Relaxed structures: Mn3Ni3AsP2

In Mn3Ni3AsP2, every Ni atom was replaced by Co, Cu, Ru or Pd. Each began in the structure of Mn3Ni3AsP2, and the atoms and the lattice relaxed within its symmetry.

Mn3Ru3AsP2 (P-62m), spin-polarized, relaxed in PBE:
{"group": "P-62m", "cell": {"a": 6.282, "c": 3.663}, "sites": [["As", "1a", 0, 0, 0], ["Mn", "3f", 0, 0.586, 0], ["P", "2d", "1/3", "2/3", 0.5], ["Ru", "3g", 0, 0.2678, 0.5]]}

Mn3Pd3AsP2 (P-62m), held on the lattice of Mn3Ni3AsP2, spin-polarized, relaxed in PBE:
{"group": "P-62m", "cell": {"a": 5.959, "c": 3.53}, "sites": [["As", "1a", 0, 0, 0], ["Mn", "3f", 0, 0.5964, 0], ["P", "2d", "1/3", "2/3", 0.5], ["Pd", "3g", 0, 0.2702, 0.5]]}
